Computed properties of Ti4HfCN4 (I4/mmm)

The starting structure is that of TiN (Fm-3m), with 1/5 of the N replaced by C and 1/5 of the Ti replaced by Hf in one ordered arrangement.

How was it computed?
We optimised the atoms and lattice with plane-wave r2SCAN in our DFT code, keeping the symmetry. We then ran the hybrid HSE06 (our DFT code) on the result. For comparison we relaxed it with PBEsol (our DFT code).

Computing times, on virtual CPUs of a shared Intel Xeon server
Method | k-points | One run
r2SCAN (our DFT code) | 10×10×10 | 2.1 min on 2 CPUs
r2SCAN (VASP) | 10×10×10 | not given
PBEsol (our DFT code) | 10×10×10 | 1.7 min on 2 CPUs
HSE06 (our DFT code) | 10×10×10 | 2.3 min on 16 CPUs
One run is the wall time to compute the 10-atom cell from scratch, at fixed geometry with those k-points, plus any analysis of its bands, orbitals and charges, which differs between methods.

The formation energy's elemental references include diamond-cubic C. HSE06 tends to make a metal's bands too wide and its moments too large, so a GGA is often nearer to measurement. The density of states is a broadened average over interpolated bands, and can be 20% or more from the value at the Fermi level itself.

Where are the atoms?
The crystal is tetragonal (I4/mmm). Its primitive cell in fractional coordinates:
a, b, c = 3.073, 3.073, 10.954 Å; α, β, γ = 98.06°, 98.06°, 90°
C 0.5 0.5 0
N 0.104 0.104 0.208
N 0.896 0.896 0.792
N 0.299 0.299 0.5981
N 0.701 0.701 0.4019
Ti 0.2013 0.2013 0.4025
Ti 0.6032 0.6032 0.2064
Ti 0.3968 0.3968 0.7936
Ti 0.7987 0.7987 0.5975
Hf 0 0 0

What does the calculation predict?
Property | r2SCAN | HSE06 | PBEsol
Formation energy (eV/atom) | −1.732 | n/a | −1.685
Volume per atom (Å³) | 10.14 | n/a | 9.93
Bulk modulus (GPa) | n/a | n/a | 282
Density of states at E_F (states/eV per atom) | 0.38 | 0.31 | 0.38
Shear modulus (GPa) | n/a | n/a | 195

It has no band gap in r2SCAN, and the states at the Fermi level are mainly Ti d. It has none in HSE06 either. The machine-learned potential SevenNet-0 disagrees on the shear modulus, giving 142 GPa.

What is known of its stability?
At 0 K, PBEsol finds no imaginary vibration at the zone centre.